Tetragonal Zn5InGe from first principles

Zn5InGe was modelled from Au5InGe (P4/mmm) by replacing Au by Zn.

The geometry is from r2SCAN (our DFT code, 500 eV cutoff) under symmetry constraints. Values from PBEsol (our DFT code) follow a separate relaxation.

Computing times, on virtual CPUs of a shared AMD EPYC server
Method | k-points | One run
r2SCAN (our DFT code) | 8×8×5 | 38 s on 1 CPU
r2SCAN (GPAW) | 8×8×5 | not given
PBEsol (our DFT code) | 8×8×5 | 24 s on 1 CPU
mBEEF (VASP) | 8×8×5 | not given
HSE06 (our DFT code) | 7×7×4 | 64 s on 4 CPUs
One run is the wall time to compute the 7-atom cell from scratch, at fixed geometry with those k-points, plus any analysis of its bands, orbitals and charges, which differs between methods.

A machine-learned potential finds that this structure, once disturbed, distorts and gains at least 15 meV per atom. The density of states is a broadened average over interpolated bands, and can be 20% or more from the value at the Fermi level itself.

The crystal is tetragonal (P4/mmm). Its primitive cell in extended XYZ format, in Å:
7
Lattice="4.0702 0 0 0 4.0702 0 0 0 7.4137" pbc="T T T"
Ge 0 0 3.707
In 2.035 2.035 0
Zn 0 0 0
Zn 0 2.035 2.064
Zn 0 2.035 5.35
Zn 2.035 0 2.064
Zn 2.035 0 5.35

Property | r2SCAN | PBEsol
Formation energy (eV/atom) | 0.150 | 0.138
Volume per atom (Å³) | 17.55 | 17.27
Density of states at E_F (states/eV per atom) | 0.30 | 0.33
Highest phonon at Γ (cm⁻¹) | n/a | 179

It has no band gap in r2SCAN. It has none in HSE06 either. The machine-learned potential SevenNet-0 has no result, as it relaxes the parent to another structure.

In r2SCAN it is unstable against its elements.